Relaxed structures: MgCdSSe

Biaxial strain was applied to MgCdSSe in the (0001) plane. Positive strain is tensile. Indices refer to the conventional cell of the ordered crystal (P3m1). The atoms and the rest of the lattice relaxed, so that the only stress is the imposed one.

MgCdSSe (P3m1), relaxed in r2SCAN (VASP):
{"group": "P3m1", "cell": {"a": 4.173, "c": 6.816}, "sites": [["Cd", "1b", "1/3", "2/3", 0.4703], ["Mg", "1a", 0, 0, 0.9993], ["S", "1b", "1/3", "2/3", 0.0963], ["Se", "1a", 0, 0, 0.6209]]}

MgCdSSe (P3m1), relaxed in LDA (GPAW):
{"group": "P3m1", "cell": {"a": 4.112, "c": 6.674}, "sites": [["Cd", "1b", "1/3", "2/3", 0.4707], ["Mg", "1a", 0, 0, 0.0008], ["S", "1b", "1/3", "2/3", 0.0975], ["Se", "1a", 0, 0, 0.6179]]}

MgCdSSe (P3m1), relaxed in PBEsol+D3 (SIESTA):
{"group": "P3m1", "cell": {"a": 4.137, "c": 6.67}, "sites": [["Cd", "1b", "1/3", "2/3", 0.4714], ["Mg", "1a", 0, 0, 0.0016], ["S", "1b", "1/3", "2/3", 0.0962], ["Se", "1a", 0, 0, 0.6177]]}

MgCdSSe (P3m1), -0.5% biaxial strain in the (0001) plane, relaxed in r2SCAN (VASP):
{"group": "P3m1", "cell": {"a": 4.152, "c": 6.846}, "sites": [["Cd", "1b", "1/3", "2/3", 0.4692], ["Mg", "1a", 0, 0, 0.9984], ["S", "1b", "1/3", "2/3", 0.0972], ["Se", "1a", 0, 0, 0.622]]}

MgCdSSe (P3m1), -0.5% biaxial strain in the (0001) plane, relaxed in PBEsol (VASP):
{"group": "P3m1", "cell": {"a": 4.142, "c": 6.789}, "sites": [["Cd", "1b", "1/3", "2/3", 0.4695], ["Mg", "1a", 0, 0, 0.9999], ["S", "1b", "1/3", "2/3", 0.0976], ["Se", "1a", 0, 0, 0.6198]]}

MgCdSSe (P3m1), -0.5% biaxial strain in the (0001) plane, relaxed in LDA (GPAW):
{"group": "P3m1", "cell": {"a": 4.092, "c": 6.706}, "sites": [["Cd", "1b", "1/3", "2/3", 0.4696], ["Mg", "1a", 0, 0, 0.9997], ["S", "1b", "1/3", "2/3", 0.0986], ["Se", "1a", 0, 0, 0.619]]}

MgCdSSe (P3m1), -0.5% biaxial strain in the (0001) plane, relaxed in PBEsol+D3 (SIESTA):
{"group": "P3m1", "cell": {"a": 4.116, "c": 6.709}, "sites": [["Cd", "1b", "1/3", "2/3", 0.4701], ["Mg", "1a", 0, 0, 0.0002], ["S", "1b", "1/3", "2/3", 0.0975], ["Se", "1a", 0, 0, 0.6189]]}

MgCdSSe (P3m1), -1% biaxial strain in the (0001) plane, relaxed in r2SCAN (VASP):
{"group": "P3m1", "cell": {"a": 4.131, "c": 6.875}, "sites": [["Cd", "1b", "1/3", "2/3", 0.4682], ["Mg", "1a", 0, 0, 0.9975], ["S", "1b", "1/3", "2/3", 0.0981], ["Se", "1a", 0, 0, 0.623]]}

MgCdSSe (P3m1), -1% biaxial strain in the (0001) plane, relaxed in PBEsol (VASP):
{"group": "P3m1", "cell": {"a": 4.121, "c": 6.821}, "sites": [["Cd", "1b", "1/3", "2/3", 0.4684], ["Mg", "1a", 0, 0, 0.9989], ["S", "1b", "1/3", "2/3", 0.0987], ["Se", "1a", 0, 0, 0.6208]]}

MgCdSSe (P3m1), -1% biaxial strain in the (0001) plane, relaxed in LDA (GPAW):
{"group": "P3m1", "cell": {"a": 4.071, "c": 6.738}, "sites": [["Cd", "1b", "1/3", "2/3", 0.4685], ["Mg", "1a", 0, 0, 0.9985], ["S", "1b", "1/3", "2/3", 0.0997], ["Se", "1a", 0, 0, 0.62]]}

MgCdSSe (P3m1), -1% biaxial strain in the (0001) plane, relaxed in PBEsol+D3 (SIESTA):
{"group": "P3m1", "cell": {"a": 4.096, "c": 6.746}, "sites": [["Cd", "1b", "1/3", "2/3", 0.4689], ["Mg", "1a", 0, 0, 0.999], ["S", "1b", "1/3", "2/3", 0.0989], ["Se", "1a", 0, 0, 0.6201]]}

MgCdSSe (P3m1), -1.5% biaxial strain in the (0001) plane, relaxed in r2SCAN (VASP):
{"group": "P3m1", "cell": {"a": 4.11, "c": 6.905}, "sites": [["Cd", "1b", "1/3", "2/3", 0.4671], ["Mg", "1a", 0, 0, 0.9966], ["S", "1b", "1/3", "2/3", 0.0991], ["Se", "1a", 0, 0, 0.624]]}

MgCdSSe (P3m1), -1.5% biaxial strain in the (0001) plane, relaxed in PBEsol (VASP):
{"group": "P3m1", "cell": {"a": 4.1, "c": 6.853}, "sites": [["Cd", "1b", "1/3", "2/3", 0.4673], ["Mg", "1a", 0, 0, 0.9978], ["S", "1b", "1/3", "2/3", 0.0998], ["Se", "1a", 0, 0, 0.6219]]}

MgCdSSe (P3m1), -1.5% biaxial strain in the (0001) plane, relaxed in LDA (GPAW):
{"group": "P3m1", "cell": {"a": 4.05, "c": 6.77}, "sites": [["Cd", "1b", "1/3", "2/3", 0.4674], ["Mg", "1a", 0, 0, 0.9975], ["S", "1b", "1/3", "2/3", 0.1008], ["Se", "1a", 0, 0, 0.6211]]}

MgCdSSe (P3m1), -1.5% biaxial strain in the (0001) plane, relaxed in PBEsol+D3 (SIESTA):
{"group": "P3m1", "cell": {"a": 4.075, "c": 6.783}, "sites": [["Cd", "1b", "1/3", "2/3", 0.4677], ["Mg", "1a", 0, 0, 0.9977], ["S", "1b", "1/3", "2/3", 0.1002], ["Se", "1a", 0, 0, 0.6212]]}

MgCdSSe (P3m1), -1.5% biaxial strain in the (0001) plane, other dimensions held, relaxed in r2SCAN (VASP):
{"group": "P3m1", "cell": {"a": 4.11, "c": 6.816}, "sites": [["Cd", "1b", "1/3", "2/3", 0.468], ["Mg", "1a", 0, 0, 0.9982], ["S", "1b", "1/3", "2/3", 0.0972], ["Se", "1a", 0, 0, 0.6234]]}

MgCdSSe (P3m1), -1.5% biaxial strain in the (0001) plane, other dimensions held, relaxed in PBEsol (VASP):
{"group": "P3m1", "cell": {"a": 4.1, "c": 6.757}, "sites": [["Cd", "1b", "1/3", "2/3", 0.4683], ["Mg", "1a", 0, 0, 0.9998], ["S", "1b", "1/3", "2/3", 0.0975], ["Se", "1a", 0, 0, 0.6213]]}

MgCdSSe (P3m1), -1.5% biaxial strain in the (0001) plane, other dimensions held, relaxed in LDA (GPAW):
{"group": "P3m1", "cell": {"a": 4.05, "c": 6.674}, "sites": [["Cd", "1b", "1/3", "2/3", 0.4684], ["Mg", "1a", 0, 0, 0.9995], ["S", "1b", "1/3", "2/3", 0.0984], ["Se", "1a", 0, 0, 0.6205]]}

MgCdSSe (P3m1), -1.5% biaxial strain in the (0001) plane, other dimensions held, relaxed in PBEsol+D3 (SIESTA):
{"group": "P3m1", "cell": {"a": 4.075, "c": 6.671}, "sites": [["Cd", "1b", "1/3", "2/3", 0.469], ["Mg", "1a", 0, 0, 0.0003], ["S", "1b", "1/3", "2/3", 0.0971], ["Se", "1a", 0, 0, 0.6204]]}
